Relaxed structures: KIO3

In KIO3, one O atom in 24 (site 2 of 4) was replaced by N, S or Cl. All runs used one cell of 40 atoms, in which the atoms and the lattice relaxed.

KIO3 (R3), relaxed in PBEsol:
{"group": "R3", "cell": {"a": 12.434, "c": 7.719}, "sites": [["I", "3a", 0, 0, 0.4941], ["I", "9b", 0.0005, 0.4913, 0.4978], ["K", "3a", 0, 0, 0.0001], ["K", "9b", 0.1569, 0.8153, 0.3342], ["O", "9b", 0.0025, 0.2514, 0.086], ["O", "9b", 0.0605, 0.1821, 0.726], ["O", "9b", 0.1052, 0.7095, 0.6821], ["O", "9b", 0.1457, 0.1038, 0.3817]]}

KIO3 (R3), relaxed in HISS:
{"group": "R3", "cell": {"a": 12.6, "c": 7.708}, "sites": [["I", "3a", 0, 0, 0.4918], ["I", "9b", 0.0009, 0.4907, 0.4963], ["K", "3a", 0, 0, 0.9944], ["K", "9b", 0.156, 0.8144, 0.3295], ["O", "9b", 0.0601, 0.1871, 0.7295], ["O", "9b", 0.0844, 0.4157, 0.7574], ["O", "9b", 0.1084, 0.717, 0.6814], ["O", "9b", 0.1396, 0.103, 0.3831]]}

N substituting for O (site 2 of 4) in KIO3 (R3), 1 in 24, spin-polarized, relaxed in r2SCAN:
40
Lattice="6.2858 3.6198 -5.2064 -6.305 3.6524 -5.2067 -0.0186 7.2788 5.2109" pbc="T T T"
I -0.067 7.345 -6.455
O 0.283 9 -5.794
O -1.662 6.984 -5.669
O 1.028 6.36 -5.384
I -3.12 5.385 -3.857
I 3.295 5.539 -3.86
I -0.145 10.83 -3.883
O -1.646 9.948 -3.379
O 4.879 4.822 -3.285
O 3.552 7.252 -3.269
O -1.51 4.814 -3.244
O -4.245 4.214 -3.051
O 1.094 9.936 -2.894
O -3.357 6.829 -2.771
O -0.288 12.316 -2.841
K 3.161 1.949 -2.642
N 2.074 4.855 -2.563
K 0.024 7.194 -2.587
K -6.25 7.302 -2.648
K 2.784 12.534 -2.491
I -0.155 3.583 -1.266
I -3.063 9.183 -1.252
I 3.163 9.006 -1.248
O -1.66 2.679 -0.807
O -2.948 10.9 -0.672
O -1.5 8.525 -0.6
O 2.048 7.805 -0.469
O 4.76 8.509 -0.54
O -0.38 5.112 -0.304
O 1.05 2.76 -0.176
O 2.82 10.46 -0.207
K 0.004 10.926 -0.094
K -3.197 5.615 0.021
O -4.223 8.511 -0.022
K -6.198 10.868 -0.024
K 2.791 5.244 0.204
I -0.05 7.34 1.365
O 0.353 8.966 2.063
O -1.622 6.985 2.195
O 1.061 6.301 2.368

N substituting for O (site 2 of 4) in KIO3 (R3), 1 in 24, spin-polarized, relaxed in PBEsol:
40
Lattice="6.2006 3.5769 -5.1417 -6.2232 3.6 -5.1527 -0.0086 7.1891 5.1555" pbc="T T T"
I -0.058 7.247 -6.408
O 0.241 8.908 -5.692
O -1.639 6.809 -5.591
O 1.09 6.273 -5.352
I -0.123 10.709 -3.852
I -3.083 5.327 -3.835
I 3.22 5.453 -3.791
O -1.629 9.837 -3.282
O -1.488 4.73 -3.16
O 4.818 4.739 -3.183
O 3.446 7.184 -3.17
O -4.248 4.194 -2.993
O 1.139 9.821 -2.854
O -3.307 6.812 -2.775
O -0.244 12.225 -2.82
K 3.096 1.901 -2.61
N 1.959 4.734 -2.574
K 0.038 7.109 -2.579
K 2.793 12.4 -2.49
I -0.141 3.531 -1.27
I 3.128 8.907 -1.254
I -3.025 9.052 -1.255
O -1.653 2.642 -0.726
O -1.471 8.362 -0.567
O -2.913 10.765 -0.609
O 4.714 8.359 -0.513
O 1.961 7.753 -0.438
O -0.308 5.073 -0.286
O 1.107 2.693 -0.212
O 2.834 10.395 -0.215
K 0.023 10.797 -0.087
K -3.148 5.514 -0.004
O -4.221 8.355 -0.05
K -6.132 10.723 -0.026
K 2.807 5.211 0.151
I -0.041 7.242 1.324
O 0.294 8.89 2.051
O -1.606 6.816 2.175
O 1.12 6.239 2.336
K 0.058 3.617 2.515

N substituting for O (site 2 of 4) in KIO3 (R3), 1 in 24, spin-polarized, relaxed in HISS:
40
Lattice="6.3006 3.6313 -5.1584 -6.305 3.6437 -5.1548 -0.0086 7.2816 5.161" pbc="T T T"
I -0.041 7.33 -6.393
O 0.3 8.942 -5.702
O -1.605 6.959 -5.611
O 1.047 6.337 -5.374
I -3.111 5.376 -3.829
I 3.304 5.554 -3.845
I -0.125 10.848 -3.842
O -1.591 9.974 -3.324
O -1.543 4.752 -3.249
O 4.845 4.851 -3.238
O 3.522 7.234 -3.243
O -4.241 4.244 -3.033
O -0.289 12.333 -2.854
O 1.101 10.004 -2.844
O -3.29 6.788 -2.738
K 3.163 1.981 -2.588
N 2.084 4.87 -2.576
K -6.244 7.274 -2.592
K 0.016 7.196 -2.517
K 2.867 12.57 -2.485
I -0.144 3.611 -1.259
I 3.179 9.012 -1.239
I -3.064 9.188 -1.244
O -1.611 2.714 -0.78
O -3.008 10.883 -0.681
O -1.531 8.58 -0.556
O 2.061 7.846 -0.475
O 4.74 8.481 -0.549
O -0.405 5.147 -0.378
O 2.874 10.44 -0.2
O 1.045 2.863 -0.146
O -4.217 8.511 -0.053
K 0.047 10.911 -0.075
K -3.196 5.624 0.048
K -6.208 10.858 0.014
K 2.855 5.267 0.198
I -0.031 7.324 1.353
O 0.377 8.895 2.097
O -1.573 6.961 2.176
O 1.064 6.259 2.289

Cl substituting for O (site 2 of 4) in KIO3 (R3), 1 in 24, relaxed in r2SCAN (doubtful: the k-mesh, or the interpolation on it, may be too coarse):
40
Lattice="6.6536 3.7987 -5.546 -6.2288 3.6273 -5.1657 -0.0642 7.2143 5.214" pbc="T T T"
I 0.264 7.411 -6.668
O -1.335 7.024 -5.903
O 0.633 9.021 -5.907
O 1.362 6.348 -5.684
K -3.216 8.917 -4.989
I 3.787 5.775 -4.386
I 0.123 10.938 -4.068
I -2.965 5.397 -3.917
O 5.299 5.034 -3.675
O 3.901 7.472 -3.716
O -1.414 10.184 -3.469
O -1.344 4.745 -3.446
O 0.026 12.556 -3.245
O -4.084 4.3 -3.005
O 1.309 10.13 -2.949
K 3.119 12.639 -2.881
O -3.019 6.861 -2.823
Cl 1.923 4.703 -2.58
K 0.054 7.289 -2.639
K -6.133 7.193 -2.516
I 3.441 9.047 -1.513
I -2.985 9.194 -1.294
I -0.181 3.576 -1.23
O 5.048 8.467 -0.895
O 2.3 7.855 -0.758
O -1.743 2.625 -0.718
O -3.089 10.918 -0.74
O -1.397 8.693 -0.57
O -0.557 5.165 -0.425
O 3.184 10.455 -0.387
O -4.148 8.408 -0.136
K 0.337 10.892 -0.112
O 0.919 2.85 0.027
K -3.227 5.615 -0.035
K -6.149 10.762 0.024
I 0.009 7.268 1.323
O 0.555 8.827 2.067
O 1.108 6.113 2.205
O -1.546 6.967 2.201
K 3.356 9.137 2.299

Cl substituting for O (site 2 of 4) in KIO3 (R3), 1 in 24, relaxed in PBEsol (doubtful: the k-mesh, or the interpolation on it, may be too coarse):
40
Lattice="6.5757 3.7529 -5.4894 -6.1601 3.5777 -5.1221 -0.0564 7.1095 5.1571" pbc="T T T"
I 0.263 7.307 -6.647
O -1.318 6.857 -5.846
O 0.609 8.919 -5.839
O 1.417 6.242 -5.699
K -3.129 8.824 -5.013
I 3.721 5.697 -4.382
I 0.145 10.789 -4.071
I -2.938 5.321 -3.891
O 5.197 4.95 -3.574
O 3.767 7.378 -3.636
O -1.329 4.639 -3.356
O -1.342 9.965 -3.392
O 0.009 12.416 -3.231
O -4.103 4.25 -2.979
O 1.417 10.035 -2.981
K 3.125 12.475 -2.882
O -2.983 6.811 -2.803
Cl 1.908 4.665 -2.639
K 0.033 7.216 -2.632
K -6.074 7.11 -2.528
I 3.382 8.914 -1.526
I -2.962 9.058 -1.306
I -0.134 3.55 -1.234
O 4.957 8.251 -0.856
O 2.17 7.775 -0.764
O -3.028 10.791 -0.717
O -1.772 2.556 -0.575
O -1.396 8.507 -0.526
O -0.507 5.139 -0.381
O 3.173 10.346 -0.394
O -4.173 8.285 -0.169
K 0.311 10.746 -0.157
O 0.987 2.792 0.016
K -3.185 5.537 -0.031
K -6.108 10.625 0.026
I 0.025 7.176 1.296
O 0.526 8.761 2.059
O 1.201 6.054 2.156
O -1.501 6.803 2.225
K 3.323 9.009 2.268
